Trigonal Ge5S3Se7 from first principles

This crystal was derived from Sn5S3Se7 (P3m1; itself made from SnSe2 by substitution) by replacing Sn by Ge.

How was it computed?
Structure relaxed by rev-vdW-DF2 in the program Quantum ESPRESSO. Relaxed separately: LDA (VASP).

Computing times, on virtual CPUs of a shared Intel Xeon server
Method | k-points | One run
rev-vdW-DF2 (Quantum ESPRESSO) | 10×10×1 | 3.7 min on 8 CPUs
LDA (VASP) | 10×10×1 | not given
One run is the wall time to compute the 15-atom cell from scratch, at fixed geometry with those k-points, plus any analysis of its bands, orbitals and charges, which differs between methods.

The formation energy's elemental references include the S8 molecule. The density of states is a broadened average over interpolated bands, and can be 20% or more from the value at the Fermi level itself.

Where are the atoms?
The crystal is trigonal, P3m1 (No. 156), with a = 3.563 Å, c = 30.066 Å. Its sites are S 1b (1/3, 2/3, 0.2544), 1c (2/3, 1/3, 0.5447), 1b (1/3, 2/3, 0.4502); Se 1c (2/3, 1/3, 0.1575), 1b (1/3, 2/3, 0.0534), 1c (2/3, 1/3, 0.3534), 1c (2/3, 1/3, 0.7450), 1b (1/3, 2/3, 0.6415), 1c (2/3, 1/3, 0.9506), 1b (1/3, 2/3, 0.8478); Ge 1a (0, 0, 0.0021), 1a (0, 0, 0.2085), 1a (0, 0, 0.4042), 1a (0, 0, 0.5905), 1a (0, 0, 0.7963).

What is known of its stability?
At 0 K, local-orbital optB88-vdW in the program CP2K finds no imaginary vibration at the zone centre.

What does the calculation predict?
Method | Formation energy (eV/atom) | Volume per atom (Å³) | Density of states within 0.4 eV of E_F (states/eV per atom)
rev-vdW-DF2 | −0.163 | 22.04 | 0.33
LDA | −0.194 | 20.75 | 0.30

It has no band gap in rev-vdW-DF2, and the states at the Fermi level are mainly Se p.